Relaxed structures: NbWSSe3

Hydrostatic pressure was applied to NbWSSe3. The atoms and the lattice relaxed at each pressure.

NbWSSe3 (P3m1), relaxed in optB88-vdW (VASP):
{"group": "P3m1", "cell": {"a": 3.365, "c": 12.937}, "sites": [["Nb", "1a", 0, 0, 0.7474], ["S", "1a", 0, 0, 0.3733], ["Se", "1a", 0, 0, 0.127], ["Se", "1c", "2/3", "1/3", 0.6136], ["Se", "1c", "2/3", "1/3", 0.8816], ["W", "1c", "2/3", "1/3", 0.2572]]}

NbWSSe3 (P3m1), relaxed in r2SCAN+rVV10 (VASP):
{"group": "P3m1", "cell": {"a": 3.345, "c": 12.862}, "sites": [["Nb", "1a", 0, 0, 0.7475], ["S", "1a", 0, 0, 0.3729], ["Se", "1a", 0, 0, 0.1275], ["Se", "1c", "2/3", "1/3", 0.615], ["Se", "1c", "2/3", "1/3", 0.8802], ["W", "1c", "2/3", "1/3", 0.257]]}

NbWSSe3 (P3m1), relaxed in rev-vdW-DF2 (CP2K):
{"group": "P3m1", "cell": {"a": 3.348, "c": 12.871}, "sites": [["Nb", "1a", 0, 0, 0.7469], ["S", "1a", 0, 0, 0.3744], ["Se", "1a", 0, 0, 0.1266], ["Se", "1c", "2/3", "1/3", 0.6127], ["Se", "1c", "2/3", "1/3", 0.8814], ["W", "1c", "2/3", "1/3", 0.258]]}

NbWSSe3 (P3m1), at 2 GPa, relaxed in r2SCAN+D3(BJ) (our DFT code):
{"group": "P3m1", "cell": {"a": 3.316, "c": 12.469}, "sites": [["Nb", "1a", 0, 0, 0.7476], ["S", "1a", 0, 0, 0.3765], ["Se", "1a", 0, 0, 0.1235], ["Se", "1c", "2/3", "1/3", 0.611], ["Se", "1c", "2/3", "1/3", 0.8844], ["W", "1c", "2/3", "1/3", 0.257]]}

NbWSSe3 (P3m1), at 2 GPa, relaxed in rVV10 (our DFT code):
{"group": "P3m1", "cell": {"a": 3.362, "c": 12.606}, "sites": [["Nb", "1a", 0, 0, 0.7474], ["S", "1a", 0, 0, 0.3774], ["Se", "1a", 0, 0, 0.1226], ["Se", "1c", "2/3", "1/3", 0.6097], ["Se", "1c", "2/3", "1/3", 0.8854], ["W", "1c", "2/3", "1/3", 0.2575]]}

NbWSSe3 (P3m1), at 2 GPa, relaxed in optB88-vdW (VASP):
{"group": "P3m1", "cell": {"a": 3.342, "c": 12.597}, "sites": [["Nb", "1a", 0, 0, 0.7474], ["S", "1a", 0, 0, 0.3767], ["Se", "1a", 0, 0, 0.1234], ["Se", "1c", "2/3", "1/3", 0.6098], ["Se", "1c", "2/3", "1/3", 0.8853], ["W", "1c", "2/3", "1/3", 0.2574]]}

NbWSSe3 (P3m1), at 2 GPa, relaxed in r2SCAN+rVV10 (VASP):
{"group": "P3m1", "cell": {"a": 3.323, "c": 12.527}, "sites": [["Nb", "1a", 0, 0, 0.7475], ["S", "1a", 0, 0, 0.3762], ["Se", "1a", 0, 0, 0.1239], ["Se", "1c", "2/3", "1/3", 0.6115], ["Se", "1c", "2/3", "1/3", 0.8839], ["W", "1c", "2/3", "1/3", 0.2571]]}

NbWSSe3 (P3m1), at 2 GPa, relaxed in HSE06+D3(BJ) (our DFT code):
{"group": "P3m1", "cell": {"a": 3.254, "c": 12.111}, "sites": [["Nb", "1a", 0, 0, 0.7479], ["S", "1a", 0, 0, 0.3803], ["Se", "1a", 0, 0, 0.119], ["Se", "1c", "2/3", "1/3", 0.6073], ["Se", "1c", "2/3", "1/3", 0.8887], ["W", "1c", "2/3", "1/3", 0.2568]]}

NbWSSe3 (P3m1), at 2 GPa, relaxed in rev-vdW-DF2 (CP2K):
{"group": "P3m1", "cell": {"a": 3.325, "c": 12.553}, "sites": [["Nb", "1a", 0, 0, 0.7471], ["S", "1a", 0, 0, 0.3774], ["Se", "1a", 0, 0, 0.123], ["Se", "1c", "2/3", "1/3", 0.6094], ["Se", "1c", "2/3", "1/3", 0.8851], ["W", "1c", "2/3", "1/3", 0.258]]}

NbWSSe3 (P3m1), at 4 GPa, relaxed in r2SCAN+D3(BJ) (our DFT code):
{"group": "P3m1", "cell": {"a": 3.296, "c": 12.263}, "sites": [["Nb", "1a", 0, 0, 0.7476], ["S", "1a", 0, 0, 0.3787], ["Se", "1a", 0, 0, 0.1212], ["Se", "1c", "2/3", "1/3", 0.6086], ["Se", "1c", "2/3", "1/3", 0.8868], ["W", "1c", "2/3", "1/3", 0.2571]]}

NbWSSe3 (P3m1), at 4 GPa, relaxed in rVV10 (our DFT code):
{"group": "P3m1", "cell": {"a": 3.34, "c": 12.406}, "sites": [["Nb", "1a", 0, 0, 0.7474], ["S", "1a", 0, 0, 0.3796], ["Se", "1a", 0, 0, 0.1203], ["Se", "1c", "2/3", "1/3", 0.6074], ["Se", "1c", "2/3", "1/3", 0.8877], ["W", "1c", "2/3", "1/3", 0.2576]]}

NbWSSe3 (P3m1), at 4 GPa, relaxed in optB88-vdW (VASP):
{"group": "P3m1", "cell": {"a": 3.32, "c": 12.375}, "sites": [["Nb", "1a", 0, 0, 0.7475], ["S", "1a", 0, 0, 0.3791], ["Se", "1a", 0, 0, 0.1208], ["Se", "1c", "2/3", "1/3", 0.6073], ["Se", "1c", "2/3", "1/3", 0.888], ["W", "1c", "2/3", "1/3", 0.2574]]}

NbWSSe3 (P3m1), at 4 GPa, relaxed in r2SCAN+rVV10 (VASP):
{"group": "P3m1", "cell": {"a": 3.303, "c": 12.315}, "sites": [["Nb", "1a", 0, 0, 0.7475], ["S", "1a", 0, 0, 0.3784], ["Se", "1a", 0, 0, 0.1215], ["Se", "1c", "2/3", "1/3", 0.609], ["Se", "1c", "2/3", "1/3", 0.8863], ["W", "1c", "2/3", "1/3", 0.2572]]}

NbWSSe3 (P3m1), at 4 GPa, relaxed in HSE06+D3(BJ) (our DFT code):
{"group": "P3m1", "cell": {"a": 3.235, "c": 11.963}, "sites": [["Nb", "1a", 0, 0, 0.7478], ["S", "1a", 0, 0, 0.3821], ["Se", "1a", 0, 0, 0.1172], ["Se", "1c", "2/3", "1/3", 0.6054], ["Se", "1c", "2/3", "1/3", 0.8905], ["W", "1c", "2/3", "1/3", 0.2569]]}

NbWSSe3 (P3m1), at 4 GPa, relaxed in rev-vdW-DF2 (CP2K):
{"group": "P3m1", "cell": {"a": 3.304, "c": 12.344}, "sites": [["Nb", "1a", 0, 0, 0.7473], ["S", "1a", 0, 0, 0.3796], ["Se", "1a", 0, 0, 0.1205], ["Se", "1c", "2/3", "1/3", 0.6071], ["Se", "1c", "2/3", "1/3", 0.8877], ["W", "1c", "2/3", "1/3", 0.2579]]}

NbWSSe3 (P3m1), at 8 GPa, relaxed in r2SCAN+D3(BJ) (our DFT code):
{"group": "P3m1", "cell": {"a": 3.259, "c": 11.985}, "sites": [["Nb", "1a", 0, 0, 0.7476], ["S", "1a", 0, 0, 0.3819], ["Se", "1a", 0, 0, 0.1178], ["Se", "1c", "2/3", "1/3", 0.6053], ["Se", "1c", "2/3", "1/3", 0.8902], ["W", "1c", "2/3", "1/3", 0.2572]]}

NbWSSe3 (P3m1), at 8 GPa, relaxed in rVV10 (our DFT code):
{"group": "P3m1", "cell": {"a": 3.3, "c": 12.131}, "sites": [["Nb", "1a", 0, 0, 0.7475], ["S", "1a", 0, 0, 0.3827], ["Se", "1a", 0, 0, 0.117], ["Se", "1c", "2/3", "1/3", 0.6042], ["Se", "1c", "2/3", "1/3", 0.891], ["W", "1c", "2/3", "1/3", 0.2577]]}

NbWSSe3 (P3m1), at 8 GPa, relaxed in optB88-vdW (VASP):
{"group": "P3m1", "cell": {"a": 3.282, "c": 12.08}, "sites": [["Nb", "1a", 0, 0, 0.7476], ["S", "1a", 0, 0, 0.3824], ["Se", "1a", 0, 0, 0.1171], ["Se", "1c", "2/3", "1/3", 0.6039], ["Se", "1c", "2/3", "1/3", 0.8916], ["W", "1c", "2/3", "1/3", 0.2574]]}

NbWSSe3 (P3m1), at 8 GPa, relaxed in optPBE-vdW (VASP):
{"group": "P3m1", "cell": {"a": 3.289, "c": 12.157}, "sites": [["Nb", "1a", 0, 0, 0.7476], ["S", "1a", 0, 0, 0.3819], ["Se", "1a", 0, 0, 0.1176], ["Se", "1c", "2/3", "1/3", 0.6053], ["Se", "1c", "2/3", "1/3", 0.8901], ["W", "1c", "2/3", "1/3", 0.2575]]}

NbWSSe3 (P3m1), at 8 GPa, relaxed in r2SCAN+rVV10 (VASP):
{"group": "P3m1", "cell": {"a": 3.267, "c": 12.027}, "sites": [["Nb", "1a", 0, 0, 0.7477], ["S", "1a", 0, 0, 0.3817], ["Se", "1a", 0, 0, 0.118], ["Se", "1c", "2/3", "1/3", 0.6056], ["Se", "1c", "2/3", "1/3", 0.8898], ["W", "1c", "2/3", "1/3", 0.2572]]}

NbWSSe3 (P3m1), at 8 GPa, relaxed in HSE06+D3(BJ) (our DFT code):
{"group": "P3m1", "cell": {"a": 3.201, "c": 11.738}, "sites": [["Nb", "1a", 0, 0, 0.7479], ["S", "1a", 0, 0, 0.3849], ["Se", "1a", 0, 0, 0.1143], ["Se", "1c", "2/3", "1/3", 0.6025], ["Se", "1c", "2/3", "1/3", 0.8934], ["W", "1c", "2/3", "1/3", 0.2571]]}

NbWSSe3 (P3m1), at 8 GPa, relaxed in rev-vdW-DF2 (CP2K):
{"group": "P3m1", "cell": {"a": 3.266, "c": 12.063}, "sites": [["Nb", "1a", 0, 0, 0.7474], ["S", "1a", 0, 0, 0.3827], ["Se", "1a", 0, 0, 0.117], ["Se", "1c", "2/3", "1/3", 0.6038], ["Se", "1c", "2/3", "1/3", 0.8911], ["W", "1c", "2/3", "1/3", 0.2579]]}
